Relaxed structures from a DFT study of Ce on C's site in C (Fd-3m)

They can include metastable forms, forms that only their symmetry keeps from distorting, and reference structures, such as a clean host or a free molecule. Many lattices were held, and may come from another functional.

A supercell with the defect (63 C and 1 Ce atoms, charge +2), relaxed in r2SCAN:
64
Lattice="0 0 7.1222 0 -7.1222 0 7.1222 0 0" pbc="T T T"
C 4.008 -6.683 0.439
C 2.26 -4.896 0.417
C 0.451 -3.118 0.439
C 3.997 -3.106 0.442
C 2.294 -1.404 0.416
C 5.786 -1.369 0.417
C 5.685 -4.795 0.498
Ce 0.255 -6.487 0.635
C 3.12 -5.796 1.327
C 1.315 -4.004 1.33
C 3.146 -2.256 1.321
C 6.686 -2.23 1.327
C 4.894 -0.425 1.33
C 4.829 -3.938 1.355
C 1.559 -0.669 1.421
C 6.308 -5.418 1.704
C 2.26 -6.705 2.226
C 3.968 -4.879 2.243
C 2.228 -3.127 2.221
C 5.769 -3.077 2.243
C 0.473 -1.369 2.226
C 4.018 -1.338 2.221
C 5.685 -6.624 2.328
C 0.392 -4.795 2.328
C 1.315 -5.792 3.118
C 3.1 -4.005 3.117
C 1.343 -2.246 3.125
C 4.895 -2.209 3.117
C 3.136 -0.452 3.125
C 6.682 -0.425 3.118
C 4.829 -5.767 3.184
C 6.658 -3.938 3.184
C 0.451 -6.683 4.004
C 3.997 -6.68 4.016
C 2.228 -4.901 3.995
C 5.769 -4.879 4.045
C 0.448 -3.106 4.016
C 4.006 -3.116 4.006
C 2.24 -1.349 3.992
C 5.792 -1.338 3.995
C 3.146 -5.802 4.867
C 6.686 -5.796 4.892
C 1.343 -3.997 4.876
C 4.895 -4.005 4.913
C 6.692 -2.256 4.867
C 3.124 -2.233 4.889
C 1.355 -0.465 4.865
C 4.887 -0.452 4.876
C 2.294 -6.707 5.719
C 0.475 -1.404 5.719
C 5.786 -6.705 5.753
C 0.473 -4.896 5.753
C 4.018 -4.901 5.785
C 2.24 -3.13 5.773
C 5.792 -3.127 5.785
C 4.02 -1.349 5.773
C 1.559 -5.702 6.453
C 6.592 -0.669 6.453
C 4.894 -5.792 6.697
C 3.136 -3.997 6.67
C 6.682 -4.004 6.697
C 1.355 -2.258 6.657
C 4.887 -2.246 6.67
C 3.148 -0.465 6.657

A supercell with the defect (215 C and 1 Ce atoms, charge +2), relaxed in r2SCAN:
216
Lattice="0 0 10.6834 0 -10.6834 0 10.6834 0 0" pbc="T T T"
C 4.023 -10.25 0.434
C 2.264 -8.454 0.417
C 5.78 -8.453 0.447
C 4.013 -6.67 0.444
C 2.23 -4.902 0.443
C 5.782 -4.892 0.447
C 9.343 -4.89 0.447
C 0.457 -3.133 0.434
C 4.035 -3.145 0.44
C 7.56 -3.123 0.444
C 2.307 -1.417 0.415
C 9.344 -1.373 0.417
C 5.793 -1.34 0.443
C 7.551 -10.23 0.453
C 9.229 -8.339 0.511
C 0.437 -6.661 0.453
C 7.523 -6.633 0.455
Ce 0.25 -10.044 0.64
C 3.132 -9.362 1.322
C 6.658 -9.336 1.348
C 1.307 -7.553 1.338
C 4.89 -7.563 1.337
C 3.114 -5.789 1.335
C 6.652 -5.762 1.342
C 10.226 -5.768 1.348
C 1.341 -4.014 1.335
C 4.905 -4.015 1.334
C 8.453 -4 1.337
C 3.17 -2.28 1.325
C 6.679 -2.224 1.335
C 10.252 -2.242 1.322
C 4.905 -0.451 1.335
C 8.443 -0.416 1.338
C 8.365 -7.474 1.371
C 1.564 -0.674 1.42
C 9.859 -8.969 1.715
C 2.264 -10.267 2.23
C 5.78 -10.237 2.231
C 4.003 -8.459 2.225
C 2.22 -6.677 2.23
C 5.768 -6.664 2.234
C 0.443 -4.89 2.231
C 4.005 -4.899 2.227
C 7.554 -4.878 2.234
C 2.24 -3.134 2.224
C 5.79 -3.115 2.227
C 9.349 -3.113 2.225
C 0.473 -1.373 2.23
C 4.025 -1.35 2.224
C 7.568 -1.33 2.23
C 9.229 -10.173 2.345
C 7.509 -8.423 2.26
C 0.38 -8.339 2.345
C 9.314 -6.619 2.26
C 1.307 -9.345 3.131
C 4.89 -9.347 3.121
C 3.108 -7.57 3.114
C 6.643 -7.546 3.138
C 1.329 -5.778 3.125
C 4.886 -5.782 3.121
C 8.436 -5.753 3.138
C 3.12 -4.013 3.118
C 6.672 -3.996 3.121
C 10.237 -4 3.121
C 1.347 -2.25 3.137
C 4.903 -2.23 3.118
C 8.46 -2.218 3.114
C 3.14 -0.457 3.137
C 6.668 -0.439 3.125
C 10.236 -0.416 3.131
C 8.365 -9.313 3.209
C 10.203 -7.474 3.209
C 0.437 -10.23 4.023
C 4.013 -10.24 4.014
C 2.22 -8.454 4.006
C 5.768 -8.45 4.02
C 3.999 -6.676 4.008
C 7.55 -6.66 4.024
C 2.227 -4.897 4.008
C 5.781 -4.891 4.01
C 9.34 -4.878 4.02
C 0.447 -3.123 4.014
C 4.009 -3.119 4.005
C 7.566 -3.109 4.008
C 2.232 -1.342 4.013
C 5.787 -1.337 4.008
C 9.344 -1.33 4.006
C 7.523 -10.229 4.051
C 9.314 -8.423 4.065
C 0.435 -6.633 4.051
C 3.114 -9.349 4.895
C 6.652 -9.342 4.922
C 10.226 -9.335 4.916
C 1.329 -7.558 4.906
C 4.886 -7.563 4.902
C 8.436 -7.546 4.931
C 3.113 -5.787 4.897
C 6.668 -5.777 4.906
C 10.232 -5.762 4.922
C 1.337 -4.01 4.899
C 4.896 -4.006 4.898
C 8.453 -3.996 4.902
C 3.122 -2.232 4.896
C 6.677 -2.223 4.897
C 10.239 -2.224 4.895
C 1.337 -0.447 4.899
C 4.901 -0.446 4.899
C 8.449 -0.439 4.906
C 2.23 -10.241 5.781
C 5.782 -10.237 5.792
C 9.343 -10.237 5.794
C 0.443 -8.453 5.794
C 4.005 -8.456 5.784
C 7.554 -8.45 5.806
C 2.227 -6.676 5.787
C 5.781 -6.674 5.793
C 9.34 -6.664 5.806
C 0.444 -4.892 5.792
C 4.007 -4.898 5.785
C 7.564 -4.891 5.793
C 2.232 -3.123 5.78
C 5.789 -3.117 5.785
C 9.347 -3.115 5.784
C 0.448 -1.34 5.781
C 4.013 -1.341 5.78
C 7.566 -1.337 5.787
C 1.341 -9.349 6.669
C 4.905 -9.35 6.669
C 8.453 -9.347 6.683
C 3.12 -7.565 6.67
C 6.672 -7.563 6.688
C 10.237 -7.563 6.683
C 1.337 -5.785 6.673
C 4.896 -5.786 6.678
C 8.453 -5.782 6.688
C 3.12 -4.011 6.673
C 6.676 -4.006 6.678
C 10.24 -4.015 6.669
C 1.342 -2.238 6.661
C 4.901 -2.23 6.673
C 8.456 -2.23 6.67
C 3.129 -0.452 6.661
C 10.239 -0.451 6.669
C 6.675 -0.446 6.673
C 4.035 -10.244 7.539
C 2.24 -8.46 7.549
C 0.451 -3.145 7.539
C 2.242 -1.352 7.542
C 9.35 -1.35 7.549
C 0.457 -10.25 7.551
C 7.56 -10.24 7.561
C 5.79 -8.456 7.568
C 9.349 -8.459 7.571
C 0.447 -6.67 7.561
C 4.009 -6.679 7.565
C 7.566 -6.676 7.575
C 2.232 -4.904 7.561
C 5.789 -4.898 7.567
C 9.347 -4.899 7.568
C 4.014 -3.124 7.56
C 7.569 -3.119 7.565
C 5.794 -1.341 7.561
C 3.17 -9.359 8.404
C 10.252 -9.362 8.442
C 1.347 -7.547 8.434
C 1.342 -4.022 8.445
C 10.249 -2.28 8.404
C 3.129 -2.239 8.445
C 1.359 -0.468 8.415
C 4.913 -0.452 8.445
C 8.437 -0.457 8.434
C 6.679 -9.349 8.46
C 4.903 -7.565 8.454
C 8.46 -7.57 8.466
C 3.122 -5.788 8.452
C 6.677 -5.787 8.46
C 10.239 -5.789 8.46
C 4.901 -4.011 8.454
C 8.456 -4.013 8.454
C 6.678 -2.232 8.452
C 2.307 -10.269 9.267
C 9.344 -10.267 9.31
C 5.793 -10.241 9.344
C 0.473 -8.454 9.31
C 4.025 -8.46 9.334
C 2.232 -6.671 9.342
C 5.787 -6.676 9.347
C 0.448 -4.902 9.344
C 4.013 -4.904 9.342
C 7.566 -4.897 9.347
C 2.242 -3.141 9.332
C 5.794 -3.123 9.342
C 9.35 -3.134 9.334
C 0.476 -1.417 9.267
C 4.032 -1.352 9.332
C 7.561 -1.342 9.342
C 7.568 -8.454 9.354
C 9.344 -6.677 9.354
C 1.564 -9.264 10.01
C 10.154 -0.674 10.01
C 4.905 -9.349 10.232
C 6.668 -7.558 10.245
C 3.14 -7.547 10.227
C 1.337 -5.785 10.237
C 4.901 -5.785 10.237
C 8.449 -5.778 10.245
C 3.129 -4.022 10.232
C 6.675 -4.01 10.237
C 10.239 -4.014 10.232
C 1.359 -2.268 10.215
C 8.437 -2.25 10.227
C 4.913 -2.238 10.232
C 3.159 -0.468 10.215
C 6.675 -0.447 10.237
C 8.443 -9.345 10.267
C 10.236 -7.553 10.267

A supercell with the defect (63 C and 1 Ce atoms, charge +2), relaxed in HSE06 with r2SCAN's correction to the forces for the k-mesh:
64
Lattice="0 0 7.0868 0 -7.0868 0 7.0868 0 0" pbc="T T T"
C 3.985 -6.646 0.442
C 2.243 -4.868 0.422
C 0.445 -3.099 0.442
C 3.973 -3.087 0.445
C 2.28 -1.395 0.415
C 5.754 -1.357 0.422
C 5.652 -4.767 0.498
Ce 0.248 -6.449 0.639
C 3.1 -5.761 1.327
C 1.303 -3.98 1.33
C 3.124 -2.238 1.321
C 6.647 -2.214 1.327
C 4.866 -0.418 1.33
C 4.799 -3.913 1.355
C 1.544 -0.658 1.414
C 6.273 -5.387 1.701
C 2.243 -6.665 2.219
C 3.946 -4.852 2.236
C 2.213 -3.107 2.214
C 5.738 -3.06 2.236
C 0.465 -1.357 2.219
C 3.993 -1.327 2.214
C 5.652 -6.59 2.321
C 0.389 -4.766 2.321
C 1.303 -5.758 3.108
C 3.079 -3.979 3.109
C 1.33 -2.229 3.115
C 4.865 -2.193 3.109
C 3.115 -0.444 3.115
C 6.643 -0.418 3.108
C 4.799 -5.733 3.175
C 6.619 -3.913 3.175
C 0.445 -6.646 3.989
C 3.973 -6.643 4.001
C 2.213 -4.874 3.98
C 5.738 -4.852 4.028
C 0.442 -3.087 4.001
C 3.983 -3.097 3.99
C 2.225 -1.34 3.975
C 5.76 -1.327 3.98
C 3.124 -5.767 4.85
C 6.653 -2.238 4.85
C 1.344 -0.458 4.846
C 6.647 -5.761 4.874
C 1.33 -3.973 4.859
C 4.865 -3.979 4.895
C 3.103 -2.217 4.87
C 4.859 -0.445 4.859
C 2.28 -6.673 5.693
C 5.754 -6.665 5.731
C 0.465 -4.868 5.731
C 2.225 -3.112 5.748
C 0.472 -1.395 5.693
C 3.998 -1.34 5.748
C 3.993 -4.874 5.761
C 5.76 -3.107 5.761
C 1.544 -5.673 6.43
C 6.559 -0.658 6.43
C 3.115 -3.973 6.643
C 1.344 -2.242 6.63
C 4.859 -2.229 6.643
C 3.128 -0.458 6.63
C 4.866 -5.758 6.67
C 6.643 -3.98 6.67

A supercell with the defect (63 C and 1 Ce atoms, charge +2), relaxed in PBEsol with r2SCAN's correction to the forces for the k-mesh:
64
Lattice="0 0 7.1099 0 -7.1099 0 7.1099 0 0" pbc="T T T"
C 3.998 -6.668 0.443
C 2.25 -4.884 0.423
C 0.447 -3.109 0.443
C 3.986 -3.098 0.445
C 2.286 -1.397 0.417
C 5.773 -1.362 0.423
C 5.674 -4.785 0.497
Ce 0.251 -6.472 0.639
C 3.109 -5.781 1.33
C 1.308 -3.994 1.334
C 3.135 -2.246 1.325
C 6.669 -2.22 1.33
C 4.882 -0.419 1.334
C 4.815 -3.927 1.36
C 1.555 -0.666 1.433
C 6.282 -5.394 1.717
C 2.25 -6.688 2.227
C 3.958 -4.868 2.243
C 2.22 -3.118 2.221
C 5.756 -3.069 2.243
C 0.467 -1.362 2.227
C 4.007 -1.332 2.221
C 5.674 -6.614 2.326
C 0.393 -4.785 2.326
C 1.308 -5.777 3.117
C 3.089 -3.992 3.119
C 1.335 -2.237 3.126
C 4.881 -2.2 3.119
C 3.126 -0.447 3.126
C 6.666 -0.419 3.117
C 4.815 -5.751 3.184
C 6.639 -3.927 3.184
C 0.447 -6.668 4.002
C 3.986 -6.666 4.013
C 2.22 -4.89 3.993
C 5.756 -4.868 4.042
C 0.445 -3.098 4.013
C 3.996 -3.107 4.004
C 2.233 -1.344 3.989
C 5.779 -1.332 3.993
C 3.135 -5.786 4.865
C 6.669 -5.781 4.89
C 1.335 -3.985 4.874
C 4.881 -3.992 4.911
C 3.113 -2.224 4.887
C 6.674 -2.246 4.865
C 1.348 -0.459 4.863
C 4.874 -0.447 4.874
C 2.286 -6.694 5.714
C 5.773 -6.688 5.749
C 0.467 -4.884 5.749
C 0.473 -1.397 5.714
C 4.007 -4.89 5.779
C 2.233 -3.122 5.767
C 5.779 -3.118 5.779
C 4.01 -1.344 5.767
C 1.555 -5.678 6.445
C 6.567 -0.666 6.445
C 4.882 -5.777 6.692
C 3.126 -3.985 6.664
C 6.666 -3.994 6.692
C 1.348 -2.248 6.652
C 4.874 -2.237 6.664
C 3.137 -0.459 6.652
